Relaxed structures: ZrTiTe4

Sheets with different numbers of (100) layers were taken from layered ZrTiTe4, stacked as in the bulk. Indices refer to the conventional cell of the ordered crystal (P2/m). On the hexagonal axes of the simpler crystal in which Ti and Zr aren't told apart, (100) is of the type {0001}. Each sheet stands free in vacuum, and its atoms and in-plane lattice relaxed.

ZrTiTe4 (P2/m), relaxed in PBE+D3(BJ):
{"group": "P2/m", "cell": {"a": 6.444, "b": 3.784, "c": 6.596, "beta": 90.18}, "sites": [["Te", "2m", 0.2804, 0, 0.3235], ["Te", "2n", 0.27, 0.5, 0.8439], ["Ti", "1a", 0, 0, 0], ["Zr", "1f", 0, 0.5, 0.5]]}

A sheet of ZrTiTe4 (P2/m), 1 layer, relaxed in PBE+D3(BJ):
6
Lattice="3.7822 0 0 0 6.6017 0 0 0 16.6139" pbc="T T F"
Te 1.891 1.038 6.545
Te 0 4.481 6.487
Ti 0 0 8.307
Zr 1.891 3.301 8.307
Te 0 2.121 10.127
Te 1.891 5.564 10.069

A sheet of ZrTiTe4 (P2/m), 2 layers, relaxed in PBE+D3(BJ):
12
Lattice="3.776 0 0 0 6.5917 0 0 0 23.0585" pbc="T T F"
Te 0 4.485 6.449
Te 1.888 1.036 6.51
Ti 0 0.011 8.29
Zr 1.888 3.298 8.269
Te 1.888 5.555 10.023
Te 0 2.136 10.085
Te 1.888 1.016 13.035
Te 0 4.436 12.973
Zr 1.888 3.273 14.789
Ti 0 6.56 14.768
Te 1.888 5.536 16.549
Te 0 2.086 16.61
